Orthorhombic NaLiIn2Se4 from first principles

NaLiIn2Se4 was built from NaLiAl2O4 (C2221; itself made from LiAlO2 by substitution) by replacing O by Se, then replacing Al by In.

Our DFT code relaxed the cell in PBEsol, with our DFT code's soft PAW datasets, plane waves to 420 eV, Gaussian smearing of 0.02 eV. That geometry also served for the hybrid HSE06@PBE (GPAW). A copy was also relaxed with the machine-learned potential PET-OMat-S.

Computing times, on virtual CPUs of a shared Intel Xeon (Granite Rapids) server
Method | k-points | One run
PBEsol (our DFT code) | 4×4×3 | 3.2 min on 1 CPU
r2SCAN (our DFT code) | 4×4×3 | 93 s on 1 CPU
HSE06@PBE (GPAW) | 2×2×2 | not given
PET-OMat-S | n/a | under 1 s on 1 CPU
One run is the wall time to compute the 16-atom cell from scratch, at fixed geometry with those k-points, plus any analysis of its bands, orbitals and charges, which differs between methods.

data_NaLiIn2Se4
_symmetry_space_group_name_H-M 'C2221'
_symmetry_Int_Tables_number 20
_cell_length_a 9.879
_cell_length_b 10.381
_cell_length_c 9.134
_cell_angle_alpha 90
_cell_angle_beta 90
_cell_angle_gamma 90
loop_
_atom_site_label
_atom_site_fract_x
_atom_site_fract_y
_atom_site_fract_z
Li1 0.1764 0 0
Se1 0.2027 0.4784 0.2481
Se2 0.0049 0.1843 0.014
Na1 0 0.6783 0.25
In1 0.8254 0 0
In2 0 0.3164 0.25

Na has 4 Se at 2.80 to 2.88 Å; Li has 4 Se at 2.56 to 2.60 Å; In has 4 Se at 2.55 to 2.62 Å.

Property | Method and value
Band gap (eV) | PBEsol gives 1.46, HSE06@PBE gives 2.33
Formation energy (eV/atom) | PBEsol gives −0.766, PET-OMat-S gives −0.822
Volume per atom (Å³) | PBEsol gives 29.27, PET-OMat-S gives 30.78
Bulk modulus (GPa) | PET-OMat-S gives 25
Harmonic-mean electron mass (m_e) | PBEsol gives 0.227
Harmonic-mean hole mass (m_e) | PBEsol gives 0.57

In PBEsol the gap is direct; the valence edge is mainly Se p.

At 0 K, PBEsol finds almost no stiffness against one strain.